Relaxed structures: BiAsTe3

In BiAsTe3, every Bi atom was replaced by P or Sb. Each began in the structure of BiAsTe3, and the atoms and the lattice relaxed within its symmetry.

BiAsTe3 (P21/m), relaxed in r2SCAN (VASP):
{"group": "P2_1/m", "cell": {"a": 7.266, "b": 4.21, "c": 11.292, "beta": 100.38}, "sites": [["As", "2e", 0.2714, 0.75, 0.4939], ["Bi", "2e", 0.1419, 0.75, 0.1464], ["Te", "2e", 0.0471, 0.25, 0.3461], ["Te", "2e", 0.2593, 0.25, 0.9765], ["Te", "2e", 0.4576, 0.25, 0.6455]]}

BiAsTe3 (P21/m), relaxed in SCAN+rVV10 (VASP):
{"group": "P2_1/m", "cell": {"a": 7.128, "b": 4.165, "c": 11.066, "beta": 100.07}, "sites": [["As", "2e", 0.2681, 0.75, 0.498], ["Bi", "2e", 0.1435, 0.75, 0.1462], ["Te", "2e", 0.0441, 0.25, 0.3476], ["Te", "2e", 0.2684, 0.25, 0.9746], ["Te", "2e", 0.4556, 0.25, 0.6501]]}

PAsTe3 (P21/m), unstable to distortion according to a learned potential, relaxed in PBEsol (VASP):
{"group": "P2_1/m", "cell": {"a": 7.01, "b": 3.91, "c": 10.223, "beta": 103.46}, "sites": [["As", "2e", 0.2657, 0.75, 0.5017], ["P", "2e", 0.1201, 0.75, 0.144], ["Te", "2e", 0.0212, 0.25, 0.3212], ["Te", "2e", 0.2387, 0.25, 0.9946], ["Te", "2e", 0.48, 0.25, 0.6708]]}

PAsTe3 (P21/m), unstable to distortion according to a learned potential, relaxed in SCAN+rVV10 (VASP):
{"group": "P2_1/m", "cell": {"a": 7.026, "b": 3.93, "c": 10.334, "beta": 103.51}, "sites": [["As", "2e", 0.264, 0.75, 0.501], ["P", "2e", 0.1176, 0.75, 0.1437], ["Te", "2e", 0.021, 0.25, 0.322], ["Te", "2e", 0.2361, 0.25, 0.995], ["Te", "2e", 0.4784, 0.25, 0.6665]]}

SbAsTe3 (P21/m), relaxed in PBEsol (VASP):
{"group": "P2_1/m", "cell": {"a": 7.054, "b": 4.101, "c": 10.83, "beta": 100.42}, "sites": [["As", "2e", 0.2673, 0.75, 0.499], ["Sb", "2e", 0.1428, 0.75, 0.1452], ["Te", "2e", 0.0403, 0.25, 0.3411], ["Te", "2e", 0.2641, 0.25, 0.9745], ["Te", "2e", 0.4581, 0.25, 0.6559]]}

SbAsTe3 (P21/m), relaxed in SCAN+rVV10 (VASP):
{"group": "P2_1/m", "cell": {"a": 7.101, "b": 4.117, "c": 10.915, "beta": 100.83}, "sites": [["As", "2e", 0.2668, 0.75, 0.499], ["Sb", "2e", 0.1401, 0.75, 0.1468], ["Te", "2e", 0.0401, 0.25, 0.343], ["Te", "2e", 0.2643, 0.25, 0.9797], ["Te", "2e", 0.4614, 0.25, 0.6544]]}

SbAsTe3 (P21/m), held on the lattice of BiAsTe3, relaxed in r2SCAN (VASP):
{"group": "P2_1/m", "cell": {"a": 7.269, "b": 4.209, "c": 11.288, "beta": 100.45}, "sites": [["As", "2e", 0.2712, 0.75, 0.4927], ["Sb", "2e", 0.1359, 0.75, 0.1457], ["Te", "2e", 0.0481, 0.25, 0.3378], ["Te", "2e", 0.2469, 0.25, 0.9764], ["Te", "2e", 0.4565, 0.25, 0.6437]]}

SbAsTe3 (P21/m), held on the lattice of BiAsTe3, relaxed in PBEsol (VASP):
{"group": "P2_1/m", "cell": {"a": 7.078, "b": 4.159, "c": 10.993, "beta": 99.67}, "sites": [["As", "2e", 0.2679, 0.75, 0.4989], ["Sb", "2e", 0.1415, 0.75, 0.1461], ["Te", "2e", 0.0462, 0.25, 0.3417], ["Te", "2e", 0.2574, 0.25, 0.9745], ["Te", "2e", 0.4549, 0.25, 0.6514]]}

SbAsTe3 (P21/m), held on the lattice of BiAsTe3, relaxed in SCAN+rVV10 (VASP):
{"group": "P2_1/m", "cell": {"a": 7.13, "b": 4.165, "c": 11.065, "beta": 100.07}, "sites": [["As", "2e", 0.2677, 0.75, 0.4984], ["Sb", "2e", 0.1388, 0.75, 0.1473], ["Te", "2e", 0.0454, 0.25, 0.3434], ["Te", "2e", 0.2581, 0.25, 0.9788], ["Te", "2e", 0.4584, 0.25, 0.6506]]}
